Relaxed structures: ScAuIn5

In ScAuIn5, every In atom was replaced by Sn or Pb. Each began in the structure of ScAuIn5, and the atoms and the lattice relaxed within its symmetry.

ScAuIn5 (P4/mmm), relaxed in N12 (VASP):
{"group": "P4/mmm", "cell": {"a": 4.732, "c": 7.218}, "sites": [["Au", "1b", 0, 0, 0.5], ["In", "1c", 0.5, 0.5, 0], ["In", "4i", 0, 0.5, 0.2815], ["Sc", "1a", 0, 0, 0]]}

ScAuIn5 (P4/mmm), relaxed in HSE06 (our DFT code):
{"group": "P4/mmm", "cell": {"a": 4.704, "c": 7.447}, "sites": [["Au", "1b", 0, 0, 0.5], ["In", "1c", 0.5, 0.5, 0], ["In", "4i", 0, 0.5, 0.2839], ["Sc", "1a", 0, 0, 0]]}

ScAuSn5 (P4/mmm), relaxed in PBEsol (our DFT code):
{"group": "P4/mmm", "cell": {"a": 4.358, "c": 9.044}, "sites": [["Au", "1b", 0, 0, 0.5], ["Sc", "1a", 0, 0, 0], ["Sn", "1c", 0.5, 0.5, 0], ["Sn", "4i", 0, 0.5, 0.2817]]}

ScAuSn5 (P4/mmm), relaxed in N12 (VASP):
{"group": "P4/mmm", "cell": {"a": 4.349, "c": 9.072}, "sites": [["Au", "1b", 0, 0, 0.5], ["Sc", "1a", 0, 0, 0], ["Sn", "1c", 0.5, 0.5, 0], ["Sn", "4i", 0, 0.5, 0.2762]]}

ScAuSn5 (P4/mmm), relaxed in HSE06 (our DFT code):
{"group": "P4/mmm", "cell": {"a": 4.334, "c": 9.369}, "sites": [["Au", "1b", 0, 0, 0.5], ["Sc", "1a", 0, 0, 0], ["Sn", "1c", 0.5, 0.5, 0], ["Sn", "4i", 0, 0.5, 0.2825]]}

ScAuPb5 (P4/mmm), relaxed in PBEsol (our DFT code):
{"group": "P4/mmm", "cell": {"a": 4.747, "c": 8.501}, "sites": [["Au", "1b", 0, 0, 0.5], ["Pb", "1c", 0.5, 0.5, 0], ["Pb", "4i", 0, 0.5, 0.2855], ["Sc", "1a", 0, 0, 0]]}

ScAuPb5 (P4/mmm), relaxed in N12 (VASP):
{"group": "P4/mmm", "cell": {"a": 4.781, "c": 8.554}, "sites": [["Au", "1b", 0, 0, 0.5], ["Pb", "1c", 0.5, 0.5, 0], ["Pb", "4i", 0, 0.5, 0.2838], ["Sc", "1a", 0, 0, 0]]}

ScAuPb5 (P4/mmm), relaxed in HSE06 (our DFT code):
{"group": "P4/mmm", "cell": {"a": 4.758, "c": 8.711}, "sites": [["Au", "1b", 0, 0, 0.5], ["Pb", "1c", 0.5, 0.5, 0], ["Pb", "4i", 0, 0.5, 0.285], ["Sc", "1a", 0, 0, 0]]}

ScAuSn5 (P4/mmm), held on the lattice of ScAuIn5, relaxed in r2SCAN (our DFT code):
{"group": "P4/mmm", "cell": {"a": 4.752, "c": 7.259}, "sites": [["Au", "1b", 0, 0, 0.5], ["Sc", "1a", 0, 0, 0], ["Sn", "1c", 0.5, 0.5, 0], ["Sn", "4i", 0, 0.5, 0.2819]]}

ScAuSn5 (P4/mmm), held on the lattice of ScAuIn5, relaxed in PBEsol (our DFT code):
{"group": "P4/mmm", "cell": {"a": 4.714, "c": 7.208}, "sites": [["Au", "1b", 0, 0, 0.5], ["Sc", "1a", 0, 0, 0], ["Sn", "1c", 0.5, 0.5, 0], ["Sn", "4i", 0, 0.5, 0.2812]]}

ScAuSn5 (P4/mmm), held on the lattice of ScAuIn5, relaxed in N12 (VASP):
{"group": "P4/mmm", "cell": {"a": 4.732, "c": 7.219}, "sites": [["Au", "1b", 0, 0, 0.5], ["Sc", "1a", 0, 0, 0], ["Sn", "1c", 0.5, 0.5, 0], ["Sn", "4i", 0, 0.5, 0.2796]]}

ScAuSn5 (P4/mmm), held on the lattice of ScAuIn5, relaxed in HSE06 (our DFT code):
{"group": "P4/mmm", "cell": {"a": 4.704, "c": 7.446}, "sites": [["Au", "1b", 0, 0, 0.5], ["Sc", "1a", 0, 0, 0], ["Sn", "1c", 0.5, 0.5, 0], ["Sn", "4i", 0, 0.5, 0.2829]]}
